Relaxed structures: Cd5Hg3S8

In Cd5Hg3S8, one S atom in 24 (site 3 of 8) was replaced by Te or I. All runs used one cell of 48 atoms, in which the atoms and the lattice relaxed.

Cd5Hg3S8 (P3m1), relaxed in vdW-DF2 (VASP):
{"group": "P3m1", "cell": {"a": 4.325, "c": 28.323}, "sites": [["Cd", "1a", 0, 0, 0.1275], ["Cd", "1a", 0, 0, 0.374], ["Cd", "1a", 0, 0, 0.625], ["Cd", "1b", "1/3", "2/3", 0.2506], ["Cd", "1b", "1/3", "2/3", 0.7483], ["Hg", "1a", 0, 0, 0.873], ["Hg", "1b", "1/3", "2/3", 0.001], ["Hg", "1b", "1/3", "2/3", 0.4985], ["S", "1a", 0, 0, 0.0342], ["S", "1a", 0, 0, 0.2807], ["S", "1a", 0, 0, 0.5319], ["S", "1a", 0, 0, 0.7784], ["S", "1b", "1/3", "2/3", 0.1574], ["S", "1b", "1/3", "2/3", 0.4038], ["S", "1b", "1/3", "2/3", 0.6552], ["S", "1b", "1/3", "2/3", 0.9065]]}

Te substituting for S (site 3 of 8) in Cd5Hg3S8 (P3m1), 1 in 24, relaxed in r2SCAN (VASP):
{"group": "P31m", "cell": {"a": 7.272, "c": 27.331}, "sites": [["Cd", "1a", 0, 0, 0.3648], ["Cd", "1a", 0, 0, 0.6253], ["Cd", "1a", 0, 0, 0.8745], ["Cd", "2b", "1/3", "2/3", 0.3742], ["Cd", "2b", "1/3", "2/3", 0.6293], ["Cd", "2b", "1/3", "2/3", 0.874], ["Cd", "3c", 0, 0.6628, 0.2479], ["Cd", "3c", 0, 0.6691, 0.7512], ["Hg", "1a", 0, 0, 0.1261], ["Hg", "2b", "1/3", "2/3", 0.1233], ["Hg", "3c", 0, 0.6449, 0.5047], ["Hg", "3c", 0, 0.6668, 0.9989], ["S", "1a", 0, 0, 0.2203], ["S", "1a", 0, 0, 0.7197], ["S", "1a", 0, 0, 0.9679], ["S", "2b", "1/3", "2/3", 0.2177], ["S", "2b", "1/3", "2/3", 0.4682], ["S", "2b", "1/3", "2/3", 0.7225], ["S", "2b", "1/3", "2/3", 0.9678], ["S", "3c", 0, 0.6605, 0.3415], ["S", "3c", 0, 0.6625, 0.5986], ["S", "3c", 0, 0.6672, 0.8447], ["S", "3c", 0, 0.6683, 0.0931], ["Te", "1a", 0, 0, 0.4677]]}

Te substituting for S (site 3 of 8) in Cd5Hg3S8 (P3m1), 1 in 24, relaxed in PBEsol (VASP):
{"group": "P31m", "cell": {"a": 7.209, "c": 27.105}, "sites": [["Cd", "1a", 0, 0, 0.3648], ["Cd", "1a", 0, 0, 0.6253], ["Cd", "1a", 0, 0, 0.8745], ["Cd", "2b", "1/3", "2/3", 0.3743], ["Cd", "2b", "1/3", "2/3", 0.6293], ["Cd", "2b", "1/3", "2/3", 0.8741], ["Cd", "3c", 0, 0.663, 0.248], ["Cd", "3c", 0, 0.6691, 0.7512], ["Hg", "1a", 0, 0, 0.1259], ["Hg", "2b", "1/3", "2/3", 0.1233], ["Hg", "3c", 0, 0.6447, 0.5047], ["Hg", "3c", 0, 0.6668, 0.9988], ["S", "1a", 0, 0, 0.2201], ["S", "1a", 0, 0, 0.7197], ["S", "1a", 0, 0, 0.9679], ["S", "2b", "1/3", "2/3", 0.2176], ["S", "2b", "1/3", "2/3", 0.4683], ["S", "2b", "1/3", "2/3", 0.7225], ["S", "2b", "1/3", "2/3", 0.9678], ["S", "3c", 0, 0.6605, 0.3416], ["S", "3c", 0, 0.6625, 0.5985], ["S", "3c", 0, 0.6672, 0.8447], ["S", "3c", 0, 0.6682, 0.093], ["Te", "1a", 0, 0, 0.4676]]}

Te substituting for S (site 3 of 8) in Cd5Hg3S8 (P3m1), 1 in 24, relaxed in vdW-DF2 (VASP):
{"group": "P31m", "cell": {"a": 7.522, "c": 28.484}, "sites": [["Cd", "1a", 0, 0, 0.3645], ["Cd", "1a", 0, 0, 0.6268], ["Cd", "1a", 0, 0, 0.8735], ["Cd", "2b", "1/3", "2/3", 0.3738], ["Cd", "2b", "1/3", "2/3", 0.6302], ["Cd", "2b", "1/3", "2/3", 0.8734], ["Cd", "3c", 0, 0.6624, 0.2485], ["Cd", "3c", 0, 0.6687, 0.7513], ["Hg", "1a", 0, 0, 0.1271], ["Hg", "2b", "1/3", "2/3", 0.1238], ["Hg", "3c", 0, 0.6454, 0.5057], ["Hg", "3c", 0, 0.667, 0.9984], ["S", "1a", 0, 0, 0.2214], ["S", "1a", 0, 0, 0.7199], ["S", "1a", 0, 0, 0.966], ["S", "2b", "1/3", "2/3", 0.2187], ["S", "2b", "1/3", "2/3", 0.4673], ["S", "2b", "1/3", "2/3", 0.7223], ["S", "2b", "1/3", "2/3", 0.966], ["S", "3c", 0, 0.6608, 0.3416], ["S", "3c", 0, 0.6627, 0.5994], ["S", "3c", 0, 0.6671, 0.8438], ["S", "3c", 0, 0.6686, 0.0927], ["Te", "1a", 0, 0, 0.467]]}

I substituting for S (site 3 of 8) in Cd5Hg3S8 (P3m1), 1 in 24, relaxed in r2SCAN (VASP):
{"group": "P31m", "cell": {"a": 7.286, "c": 27.493}, "sites": [["Cd", "1a", 0, 0, 0.3603], ["Cd", "1a", 0, 0, 0.6269], ["Cd", "1a", 0, 0, 0.876], ["Cd", "2b", "1/3", "2/3", 0.37], ["Cd", "2b", "1/3", "2/3", 0.632], ["Cd", "2b", "1/3", "2/3", 0.8752], ["Cd", "3c", 0, 0.6639, 0.2456], ["Cd", "3c", 0, 0.67, 0.7531], ["Hg", "1a", 0, 0, 0.1241], ["Hg", "2b", "1/3", "2/3", 0.1222], ["Hg", "3c", 0, 0.6025, 0.5089], ["Hg", "3c", 0, 0.6664, 0.999], ["I", "1a", 0, 0, 0.4674], ["S", "1a", 0, 0, 0.2191], ["S", "1a", 0, 0, 0.7201], ["S", "1a", 0, 0, 0.9686], ["S", "2b", "1/3", "2/3", 0.2172], ["S", "2b", "1/3", "2/3", 0.4647], ["S", "2b", "1/3", "2/3", 0.7239], ["S", "2b", "1/3", "2/3", 0.9681], ["S", "3c", 0, 0.6622, 0.5992], ["S", "3c", 0, 0.6623, 0.34], ["S", "3c", 0, 0.6676, 0.8456], ["S", "3c", 0, 0.6677, 0.093]]}

I substituting for S (site 3 of 8) in Cd5Hg3S8 (P3m1), 1 in 24, relaxed in PBEsol (VASP):
{"group": "P31m", "cell": {"a": 7.22, "c": 27.26}, "sites": [["Cd", "1a", 0, 0, 0.3602], ["Cd", "1a", 0, 0, 0.6272], ["Cd", "1a", 0, 0, 0.8758], ["Cd", "2b", "1/3", "2/3", 0.3706], ["Cd", "2b", "1/3", "2/3", 0.6318], ["Cd", "2b", "1/3", "2/3", 0.8752], ["Cd", "3c", 0, 0.6639, 0.2459], ["Cd", "3c", 0, 0.6696, 0.753], ["Hg", "1a", 0, 0, 0.1241], ["Hg", "2b", "1/3", "2/3", 0.1223], ["Hg", "3c", 0, 0.609, 0.5085], ["Hg", "3c", 0, 0.6665, 0.9988], ["I", "1a", 0, 0, 0.4673], ["S", "1a", 0, 0, 0.219], ["S", "1a", 0, 0, 0.7203], ["S", "1a", 0, 0, 0.9685], ["S", "2b", "1/3", "2/3", 0.2171], ["S", "2b", "1/3", "2/3", 0.4652], ["S", "2b", "1/3", "2/3", 0.7238], ["S", "2b", "1/3", "2/3", 0.9681], ["S", "3c", 0, 0.6618, 0.3402], ["S", "3c", 0, 0.6626, 0.5991], ["S", "3c", 0, 0.6674, 0.8455], ["S", "3c", 0, 0.6677, 0.0928]]}

I substituting for S (site 3 of 8) in Cd5Hg3S8 (P3m1), 1 in 24, relaxed in vdW-DF2 (VASP):
{"group": "P31m", "cell": {"a": 7.537, "c": 28.608}, "sites": [["Cd", "1a", 0, 0, 0.3609], ["Cd", "1a", 0, 0, 0.6272], ["Cd", "1a", 0, 0, 0.8748], ["Cd", "2b", "1/3", "2/3", 0.3704], ["Cd", "2b", "1/3", "2/3", 0.6328], ["Cd", "2b", "1/3", "2/3", 0.874], ["Cd", "3c", 0, 0.6635, 0.2466], ["Cd", "3c", 0, 0.6703, 0.7529], ["Hg", "1a", 0, 0, 0.1253], ["Hg", "2b", "1/3", "2/3", 0.123], ["Hg", "3c", 0, 0.6055, 0.5094], ["Hg", "3c", 0, 0.6664, 0.9984], ["I", "1a", 0, 0, 0.4672], ["S", "1a", 0, 0, 0.2204], ["S", "1a", 0, 0, 0.7198], ["S", "1a", 0, 0, 0.9665], ["S", "2b", "1/3", "2/3", 0.2184], ["S", "2b", "1/3", "2/3", 0.4647], ["S", "2b", "1/3", "2/3", 0.7237], ["S", "2b", "1/3", "2/3", 0.9661], ["S", "3c", 0, 0.6618, 0.6], ["S", "3c", 0, 0.6625, 0.3405], ["S", "3c", 0, 0.6676, 0.8445], ["S", "3c", 0, 0.6679, 0.0924]]}
